K2Al2Se3S (Pm)

This crystal was derived from RbAlS2 (Immm; itself a constructed crystal) by relaxing it anew from a structure of space group Ama2, then replacing 75% of the S by Se in an ordered pattern, then replacing Rb by K.

Structure relaxed by PBEsol in the program VASP. Also run on that structure: the hybrid HSE06 (VASP) and mBEEF (VASP). Relaxed separately: the machine-learned potential MACE-MPA-0.

Computing times, on virtual CPUs of a shared Intel Xeon server
Method | k-points | One run
PBEsol (VASP) | 4×4×4 | 2.4 min on 1 CPU
mBEEF (VASP) | 4×4×4 | 6.3 min on 1 CPU
r2SCAN (VASP) | 4×4×4 | 2.9 min on 2 CPUs
TPSSh (VASP) | 2×2×2 | 2.1 min on 2 CPUs
HSE06 (VASP) | 2×2×2 | 2.6 min on 2 CPUs
MACE-MPA-0 | n/a | under 1 s on 1 CPU
One run is the wall time to compute the 8-atom cell from scratch, at fixed geometry with those k-points, plus any analysis of its bands, orbitals and charges, which differs between methods.

A machine-learned potential finds that this structure, once disturbed, distorts and gains at least 19 meV per atom. The formation energy's elemental references include the S8 molecule. Optical values are for the mean permittivity over polarisations, from direct transitions, broadened by 0.1 eV or more, and lack excitons, local fields and phonons. They have a k-mesh of their own (6×6×6), which can leave them a few per cent off. For HSE06 they come from the transitions of PBEsol, all moved by the difference between the direct gaps, which can jump by a few tenths of an eV where that gap changes its k-point or its bands. The onset of absorption is not the band gap. In tests on known crystals, it was typically 23% too low in PBEsol and 8% too low in r2SCAN, but 9% too high with the hybrid HSE06. In tests on transparent crystals, the index at 589 nm was typically 11% too high in PBEsol and 6% too high in r2SCAN, and 3 or 4% off with the hybrid HSE06. mBEEF is a meta-GGA that was fitted to molecules, solids and adsorption together. mBEEF typically makes a semiconductor's gap 0.5 eV too narrow.

Property | PBEsol | HSE06 | MACE-MPA-0 | mBEEF
Band gap (eV) | 2.66 | 3.73 | n/a | 3.56
Formation energy (eV/atom) | −1.119 | n/a | −1.165 | n/a
Volume per atom (Å³) | 31.42 | n/a | 32.09 | n/a
Onset of strong absorption (10 per μm), in eV | 3.78 | 4.81 | n/a | 4.55
Reflectance at 589 nm (%) | 14.4 | 11.8 | n/a | 11.1
Refractive index at 589 nm | 2.22 | 2.05 | n/a | 2.00

In PBEsol the gap is indirect; the valence edge is mainly Se p. LDA in the program GPAW has no result, as it relaxes the crystal to another structure.

At 0 K, PBEsol finds almost no stiffness against one strain.

The crystal is monoclinic (Pm). Its primitive cell in fractional coordinates:
a, b, c = 5.943, 7.126, 7.071 Å; α, β, γ = 122.93°, 90°, 90°
Al 0.9969 0.3882 0.3856
Al 0.5031 0.3882 0.3856
Se 0.25 0.6795 0.456
Se 0.75 0.4314 0.674
Se 0.25 0.0812 0.2647
S 0.75 0.3154 0.1116
K 0.25 0.2214 0.834
K 0.75 0.8271 0.2208